Relaxed structures: SnSi4

In SnSi4, every Sn atom was replaced by Ge or Pb. Each began in the structure of SnSi4, and the atoms and the lattice relaxed within its symmetry.

SnSi4 (R3m), relaxed in PBEsol (VASP):
{"group": "R3m", "cell": {"a": 3.993, "c": 49.163}, "sites": [["Si", "3a", 0, 0, 0.0524], ["Si", "3a", 0, 0, 0.1], ["Si", "3a", 0, 0, 0.25], ["Si", "3a", 0, 0, 0.298], ["Si", "3a", 0, 0, 0.4479], ["Si", "3a", 0, 0, 0.6459], ["Si", "3a", 0, 0, 0.8544], ["Si", "3a", 0, 0, 0.902], ["Sn", "3a", 0, 0, 0.5006], ["Sn", "3a", 0, 0, 0.6986]]}

SnSi4 (started in R3m), relaxed in r2SCAN (VASP):
{"group": "Cm", "cell": {"a": 6.939, "b": 4.006, "c": 16.607, "beta": 98.01}, "sites": [["Si", "2a", 0.0521, 0.5, 0.6562], ["Si", "2a", 0.0982, 0, 0.2944], ["Si", "2a", 0.1456, 0, 0.4367], ["Si", "2a", 0.202, 0.5, 0.1063], ["Si", "2a", 0.25, 0.5, 0.2499], ["Si", "2a", 0.354, 0, 0.0622], ["Si", "2a", 0.4, 0.5, 0.7002], ["Si", "2a", 0.4476, 0.5, 0.8426], ["Sn", "2a", 0.3013, 0, 0.9037], ["Sn", "2a", 0.4993, 0, 0.4978]]}

SnSi4 (R3m), relaxed in WC (SIESTA):
{"group": "R3m", "cell": {"a": 4.012, "c": 49.386}, "sites": [["Si", "3a", 0, 0, 0.098], ["Si", "3a", 0, 0, 0.1456], ["Si", "3a", 0, 0, 0.3541], ["Si", "3a", 0, 0, 0.5521], ["Si", "3a", 0, 0, 0.702], ["Si", "3a", 0, 0, 0.75], ["Si", "3a", 0, 0, 0.9], ["Si", "3a", 0, 0, 0.9476], ["Sn", "3a", 0, 0, 0.3013], ["Sn", "3a", 0, 0, 0.4993]]}

GeSi4 (started in R3m), relaxed in r2SCAN (VASP):
{"group": "Cm", "cell": {"a": 6.718, "b": 3.878, "c": 15.985, "beta": 98.05}, "sites": [["Ge", "2a", 0.3002, 0, 0.9005], ["Ge", "2a", 0.4999, 0, 0.4994], ["Si", "2a", 0.0505, 0.5, 0.6515], ["Si", "2a", 0.0996, 0, 0.2989], ["Si", "2a", 0.1492, 0, 0.4473], ["Si", "2a", 0.2003, 0.5, 0.1012], ["Si", "2a", 0.25, 0.5, 0.2501], ["Si", "2a", 0.3508, 0, 0.0526], ["Si", "2a", 0.4, 0.5, 0.7], ["Si", "2a", 0.4495, 0.5, 0.8485]]}

PbSi4 (started in R3m), relaxed in r2SCAN (VASP):
{"group": "Cm", "cell": {"a": 7.004, "b": 4.045, "c": 16.888, "beta": 97.94}, "sites": [["Pb", "2a", 0.302, 0, 0.9061], ["Pb", "2a", 0.4992, 0, 0.4978], ["Si", "2a", 0.0528, 0.5, 0.6583], ["Si", "2a", 0.0973, 0, 0.292], ["Si", "2a", 0.1437, 0, 0.4315], ["Si", "2a", 0.2028, 0.5, 0.1082], ["Si", "2a", 0.2497, 0.5, 0.2494], ["Si", "2a", 0.3556, 0, 0.0666], ["Si", "2a", 0.4002, 0.5, 0.7004], ["Si", "2a", 0.4466, 0.5, 0.8398]]}

PbSi4 (R3m), relaxed in WC (SIESTA):
{"group": "R3m", "cell": {"a": 4.042, "c": 50.214}, "sites": [["Pb", "3a", 0, 0, 0.5006], ["Pb", "3a", 0, 0, 0.6977], ["Si", "3a", 0, 0, 0.0534], ["Si", "3a", 0, 0, 0.1], ["Si", "3a", 0, 0, 0.2502], ["Si", "3a", 0, 0, 0.2974], ["Si", "3a", 0, 0, 0.4473], ["Si", "3a", 0, 0, 0.6443], ["Si", "3a", 0, 0, 0.8562], ["Si", "3a", 0, 0, 0.903]]}

PbSi4 (Cm), held on the lattice of SnSi4, relaxed in PBEsol (VASP):
{"group": "Cm", "cell": {"a": 6.915, "b": 3.994, "c": 16.542, "beta": 98.0}, "sites": [["Pb", "2a", 0.3024, 0, 0.9074], ["Pb", "2a", 0.4994, 0, 0.4982], ["Si", "2a", 0.0527, 0.5, 0.6581], ["Si", "2a", 0.0967, 0, 0.2903], ["Si", "2a", 0.1439, 0, 0.4315], ["Si", "2a", 0.2024, 0.5, 0.1072], ["Si", "2a", 0.2498, 0.5, 0.2497], ["Si", "2a", 0.3559, 0, 0.0675], ["Si", "2a", 0.3999, 0.5, 0.6996], ["Si", "2a", 0.4468, 0.5, 0.8405]]}

PbSi4 (Cm), held on the lattice of SnSi4, relaxed in r2SCAN (VASP):
{"group": "Cm", "cell": {"a": 6.939, "b": 4.007, "c": 16.602, "beta": 98.0}, "sites": [["Pb", "2a", 0.3022, 0, 0.9067], ["Pb", "2a", 0.4992, 0, 0.498], ["Si", "2a", 0.053, 0.5, 0.6585], ["Si", "2a", 0.097, 0, 0.2911], ["Si", "2a", 0.1436, 0, 0.4314], ["Si", "2a", 0.2026, 0.5, 0.1076], ["Si", "2a", 0.2498, 0.5, 0.2496], ["Si", "2a", 0.3558, 0, 0.0673], ["Si", "2a", 0.4001, 0.5, 0.6999], ["Si", "2a", 0.4466, 0.5, 0.8401]]}
